Orthorhombic AlB6P7 from first principles

This crystal was modelled from AlB6N7 (Fmm2; itself made from BN by substitution) by replacing N by P.

The geometry is from PBE+D3(BJ) (VASP, 520 eV cutoff) under symmetry constraints.

Computing times, on virtual CPUs of a shared server
Method | k-points | One run
PBE+D3(BJ) (VASP) | 7×7×7 | 3.6 min on 2 CPUs
One run is the wall time to compute the 14-atom cell from scratch, at fixed geometry with those k-points, plus any analysis of its bands, orbitals and charges, which differs between methods.

A machine-learned potential finds that this structure, once disturbed, distorts and gains at least 464 meV per atom. The density of states is a broadened average over interpolated bands, and can be 20% or more from the value at the Fermi level itself. The formation energy's elemental references include orthorhombic P.

Property | PBE+D3(BJ)
Formation energy (eV/atom) | 0.092
Volume per atom (Å³) | 16.34
Density of states within 0.4 eV of E_F (states/eV per atom) | 0.07

It has no band gap in PBE+D3(BJ), and the states at the Fermi level are mainly P p and B p.

In PBE+D3(BJ) it is unstable against its elements.

The crystal is orthorhombic (Fmm2). Its primitive cell in POSCAR format:
AlB6P7
1.0
3.465 0 2.8368
3.465 0 -2.8368
0 11.6335 2.8368
B P Al
6 7 1
Direct
0.5701 0.4299 0.4264
0.1341 0.8659 0.3019
0.7113 0.2887 0.1525
0.8638 0.1362 0.8475
0.4361 0.5639 0.6981
0.9964 0.0036 0.5736
0.8953 0.1047 0.4368
0.4682 0.5318 0.2895
0.0228 0.9772 0.1697
0.67 0.33 0
0.1925 0.8075 0.8303
0.7577 0.2423 0.7105
0.3321 0.6679 0.5632
0.2827 0.7173 0